Relaxed structures: Y4In2O

In Y4In2O, a fraction x of the In atoms was replaced by Ga. Every composition used one cell of 14 atoms with 4 of these sites, and the atoms and the lattice relaxed.

Y8In3GaO2 (Pm), relaxed in PBEsol (VASP):
{"group": "Pm", "cell": {"a": 6.2, "b": 6.742, "c": 8.867, "beta": 109.66}, "sites": [["Ga", "1b", 0.3429, 0.5, 0.0305], ["In", "1a", 0.2162, 0, 0.4156], ["In", "1a", 0.6626, 0, 0.9699], ["In", "1b", 0.7777, 0.5, 0.5863], ["O", "1a", 0.0897, 0, 0.7943], ["O", "1b", 0.9108, 0.5, 0.2057], ["Y", "1a", 0.1781, 0, 0.0539], ["Y", "1a", 0.729, 0, 0.6428], ["Y", "1b", 0.2711, 0.5, 0.3483], ["Y", "1b", 0.8354, 0.5, 0.9487], ["Y", "2c", 0.2671, 0.2533, 0.7334], ["Y", "2c", 0.7262, 0.2531, 0.2686]]}

Y4InGaO (Pm), relaxed in PBEsol (VASP):
{"group": "Pm", "cell": {"a": 6.259, "b": 6.71, "c": 8.701, "beta": 110.08}, "sites": [["Ga", "1a", 0.7835, 0, 0.5784], ["Ga", "1b", 0.3113, 0.5, 0.97], ["In", "1a", 0.6949, 0, 0.0315], ["In", "1b", 0.2, 0.5, 0.4153], ["O", "1a", 0.286, 0, 0.2028], ["O", "1b", 0.7124, 0.5, 0.7957], ["Y", "1a", 0.0758, 0, 0.3631], ["Y", "1a", 0.1197, 0, 0.9362], ["Y", "1b", 0.8861, 0.5, 0.0565], ["Y", "1b", 0.9327, 0.5, 0.6508], ["Y", "2c", 0.4721, 0.2514, 0.7281], ["Y", "2c", 0.5268, 0.2491, 0.2717]]}

Y8InGa3O2 (Pm), relaxed in PBEsol (VASP):
{"group": "Pm", "cell": {"a": 6.348, "b": 6.693, "c": 8.375, "beta": 108.92}, "sites": [["Ga", "1a", 0.6942, 0, 0.033], ["Ga", "1a", 0.7797, 0, 0.578], ["Ga", "1b", 0.2273, 0.5, 0.423], ["In", "1b", 0.3017, 0.5, 0.9678], ["O", "1a", 0.2775, 0, 0.2009], ["O", "1b", 0.7214, 0.5, 0.7987], ["Y", "1a", 0.0614, 0, 0.3581], ["Y", "1a", 0.1067, 0, 0.931], ["Y", "1b", 0.8814, 0.5, 0.0715], ["Y", "1b", 0.93, 0.5, 0.632], ["Y", "2c", 0.4885, 0.2496, 0.7276], ["Y", "2c", 0.5208, 0.2434, 0.2754]]}

Y4Ga2O (P21/m), relaxed in PBEsol (VASP):
{"group": "P2_1/m", "cell": {"a": 6.286, "b": 6.661, "c": 8.335, "beta": 109.21}, "sites": [["Ga", "2e", 0.232, 0.75, 0.4257], ["Ga", "2e", 0.3043, 0.75, 0.9642], ["O", "2e", 0.2731, 0.25, 0.1991], ["Y", "2e", 0.0634, 0.25, 0.3629], ["Y", "2e", 0.0998, 0.25, 0.9273], ["Y", "4f", 0.4857, 0.5022, 0.7357]]}
